Ca4Sc2Ga4O13 (I-42m)

Ca4Sc2Ga4O13 was modelled from Ca4Al6O13 (I-43m) by replacing Al by Sc, then replacing 66.7% of the Sc by Ga in an ordered pattern.

Method
r2SCAN: meta-GGA DFT (our DFT code), gave the structure
HSE06: hybrid DFT (our DFT code), at the r2SCAN geometry
PBEsol: plane-wave DFT (our DFT code), relaxed for itself

Computing times, on virtual CPUs of a shared AMD EPYC server
Method | k-points | One run
r2SCAN (our DFT code) | 4×4×4 | 72 s on 1 CPU
PBEsol (our DFT code) | 4×4×4 | 54 s on 1 CPU
TM (VASP) | 4×4×4 | not given
r2SCAN (our DFT code, second run) | 4×4×4 | 45 s on 1 CPU
CAM-B3LYP (VASP) | 2×2×2 | not given
HSE06 (our DFT code) | 2×2×2 | 66 s on 1 CPU
One run is the wall time to compute the 23-atom cell from scratch, at fixed geometry with those k-points, plus any analysis of its bands, orbitals and charges, which differs between methods.

Structure
data_Ca4Sc2Ga4O13
_symmetry_space_group_name_H-M 'I-42m'
_symmetry_Int_Tables_number 121
_cell_length_a 9.176
_cell_length_b 9.176
_cell_length_c 9.009
_cell_angle_alpha 90
_cell_angle_beta 90
_cell_angle_gamma 90
loop_
_atom_site_label
_atom_site_fract_x
_atom_site_fract_y
_atom_site_fract_z
O1 0 0 0
O2 0.1049 0.355 0.3707
O3 0.3709 0.3709 0.1084
Sc1 0 0.5 0.25
Ga1 0 0.2401 0.5
Ca1 0.3497 0.3497 0.3554

Stability
At 0 K, r2SCAN finds no imaginary vibration at the zone centre. Its r2SCAN energy of mixing from Ca4Sc6O13 and Ca4Ga6O13 in the I-43m structure is +5 meV/atom.

Properties
Property | Method and value
Band gap (eV) | r2SCAN gives 3.85, HSE06 gives 4.92, PBEsol gives 3.33
Formation energy (eV/atom) | r2SCAN gives −2.776, PBEsol gives −2.605
Volume per atom (Å³) | r2SCAN gives 16.49, PBEsol gives 16.35
Mean static permittivity | r2SCAN gives 6.9, PBEsol gives 7.2

In r2SCAN the gap is direct; the valence edge is mainly O p. CAM-B3LYP typically makes a semiconductor's gap 2.5 eV too wide. The hybrid CAM-B3LYP in the program VASP disagrees on the band gap, giving 7.98 eV.